Relaxed structures: GaP

In GaP, one Ga atom in 18 was replaced by Ca or Sc. All runs used one cell of 36 atoms, in which the atoms and the lattice relaxed.

Ca substituting for Ga in GaP (P63mc), 1 in 18, spin-polarized, relaxed in r2SCAN:
{"group": "R3m", "cell": {"a": 11.626, "c": 19.194}, "sites": [["Ca", "3a", 0, 0, 0.8816], ["Ga", "3a", 0, 0, 0.2231], ["Ga", "3a", 0, 0, 0.5569], ["Ga", "9b", 0.219, 0.4379, 0.3861], ["Ga", "9b", 0.2208, 0.1104, 0.0588], ["Ga", "9b", 0.222, 0.444, 0.0564], ["Ga", "18c", 0.0015, 0.3337, 0.223], ["P", "3a", 0, 0, 0.0225], ["P", "3a", 0, 0, 0.348], ["P", "3a", 0, 0, 0.682], ["P", "9b", 0.2064, 0.4129, 0.5063], ["P", "9b", 0.2215, 0.4429, 0.8491], ["P", "9b", 0.2217, 0.4435, 0.1811], ["P", "18c", 0.0003, 0.3307, 0.013]]}

Ca substituting for Ga in GaP (P63mc), 1 in 18, spin-polarized, relaxed in PBEsol:
{"group": "R3m", "cell": {"a": 11.591, "c": 19.131}, "sites": [["Ca", "3a", 0, 0, 0.8804], ["Ga", "3a", 0, 0, 0.2232], ["Ga", "3a", 0, 0, 0.5571], ["Ga", "9b", 0.2189, 0.4378, 0.3858], ["Ga", "9b", 0.2205, 0.1102, 0.0588], ["Ga", "9b", 0.2221, 0.4442, 0.0567], ["Ga", "18c", 0.0012, 0.3334, 0.2232], ["P", "3a", 0, 0, 0.0213], ["P", "3a", 0, 0, 0.3481], ["P", "3a", 0, 0, 0.6822], ["P", "9b", 0.2063, 0.4127, 0.5061], ["P", "9b", 0.2216, 0.4432, 0.8491], ["P", "9b", 0.2217, 0.4434, 0.1814], ["P", "18c", 0.0005, 0.3305, 0.0132]]}

Sc substituting for Ga in GaP (P63mc), 1 in 18, relaxed in r2SCAN:
{"group": "R3m", "cell": {"a": 11.596, "c": 19.096}, "sites": [["Ga", "3a", 0, 0, 0.2223], ["Ga", "3a", 0, 0, 0.556], ["Ga", "9b", 0.2207, 0.4414, 0.387], ["Ga", "9b", 0.2216, 0.4431, 0.7242], ["Ga", "9b", 0.2222, 0.4443, 0.0557], ["Ga", "18c", 0.002, 0.3339, 0.2223], ["P", "3a", 0, 0, 0.0198], ["P", "3a", 0, 0, 0.3472], ["P", "3a", 0, 0, 0.6809], ["P", "9b", 0.2154, 0.4308, 0.5102], ["P", "9b", 0.2217, 0.4435, 0.8482], ["P", "9b", 0.2221, 0.4443, 0.1804], ["P", "18c", 0.0002, 0.3323, 0.0132], ["Sc", "3a", 0, 0, 0.8875]]}

Sc substituting for Ga in GaP (P63mc), 1 in 18, relaxed in PBEsol:
{"group": "R3m", "cell": {"a": 11.566, "c": 19.03}, "sites": [["Ga", "3a", 0, 0, 0.2222], ["Ga", "3a", 0, 0, 0.5561], ["Ga", "9b", 0.2207, 0.4415, 0.3869], ["Ga", "9b", 0.2216, 0.4432, 0.7241], ["Ga", "9b", 0.2222, 0.4444, 0.0557], ["Ga", "18c", 0.0019, 0.3338, 0.2224], ["P", "3a", 0, 0, 0.0194], ["P", "3a", 0, 0, 0.3472], ["P", "3a", 0, 0, 0.681], ["P", "9b", 0.2156, 0.4313, 0.5103], ["P", "9b", 0.2218, 0.4435, 0.8482], ["P", "9b", 0.2222, 0.4443, 0.1804], ["P", "18c", 0.0003, 0.3323, 0.0133], ["Sc", "3a", 0, 0, 0.8874]]}

Sc substituting for Ga in GaP (P63mc), 1 in 18, relaxed in HSE06:
{"group": "R3m", "cell": {"a": 11.625, "c": 19.134}, "sites": [["Ga", "3a", 0, 0, 0.2221], ["Ga", "3a", 0, 0, 0.5559], ["Ga", "9b", 0.2208, 0.4416, 0.387], ["Ga", "9b", 0.2215, 0.443, 0.7241], ["Ga", "9b", 0.2222, 0.4444, 0.0556], ["Ga", "18c", 0.0021, 0.3339, 0.2223], ["P", "3a", 0, 0, 0.0201], ["P", "3a", 0, 0, 0.3471], ["P", "3a", 0, 0, 0.6808], ["P", "9b", 0.2156, 0.4313, 0.5104], ["P", "9b", 0.2217, 0.4434, 0.8482], ["P", "9b", 0.2222, 0.4444, 0.1804], ["P", "18c", 0.0002, 0.3324, 0.0133], ["Sc", "3a", 0, 0, 0.8878]]}
